MgV2S5O (Cm)

MgV2S5O was modelled from MgV2O6 (C2/m) by replacing 83.3% of the O by S in an ordered pattern.

r2SCAN: meta-GGA DFT (our DFT code), gave the structure
HSE06: hybrid DFT (VASP), at the r2SCAN geometry
PBEsol: plane-wave DFT (our DFT code), relaxed for itself

Computing times, on virtual CPUs of a shared Intel Xeon server
Method | k-points | One run
r2SCAN (our DFT code) | 8×8×4 | 4 min on 1 CPU
PBEsol (our DFT code) | 8×8×4 | 2.4 min on 1 CPU
SCAN (VASP) | 8×8×4 | not given
HLE17 (VASP) | 8×8×4 | not given
r2SCAN0 (VASP) | 4×4×2 | not given
HSE06 (VASP) | 4×4×2 | not given
One run is the wall time to compute the 9-atom cell from scratch, at fixed geometry with those k-points, plus any analysis of its bands, orbitals and charges, which differs between methods.

An atom moved by 2.0 Å as the cell relaxed, so its bonds may not be those that it was built with. The formation energy's elemental references include the S8 molecule.

data_MgV2S5O
_symmetry_space_group_name_H-M 'Cm'
_symmetry_Int_Tables_number 8
_cell_length_a 12.276
_cell_length_b 3.704
_cell_length_c 8.298
_cell_angle_alpha 90
_cell_angle_beta 104.46
_cell_angle_gamma 90
loop_
_atom_site_label
_atom_site_fract_x
_atom_site_fract_y
_atom_site_fract_z
S1 0.7476 0 0.0956
S2 0.1657 0 0.7193
S3 0.8834 0 0.5541
O1 0.2347 0 0.3863
S4 0.5353 0 0.3005
S5 0.448 0 0.8768
Mg1 0.9561 0 0.0901
V1 0.718 0 0.3308
V2 0.3111 0 0.6466

Property | Method and value
Band gap (eV) | r2SCAN gives 0.97, HSE06 gives 1.66, PBEsol gives 0.64
Formation energy (eV/atom) | r2SCAN gives −1.128, PBEsol gives −0.974
Volume per atom (Å³) | r2SCAN gives 20.30, PBEsol gives 19.04
Bulk modulus (GPa) | PBEsol gives 33

In r2SCAN the gap is indirect; the valence edge is mainly S p; the conduction edge is mainly V d. r2SCAN0 typically makes a semiconductor's gap 0.7 eV too wide. The hybrid r2SCAN0 in the program VASP disagrees on the band gap, giving 2.50 eV.

At 0 K, r2SCAN finds it unstable, with imaginary vibration at the zone centre (down to 75i cm⁻¹), though PBEsol finds no imaginary vibration at the zone centre.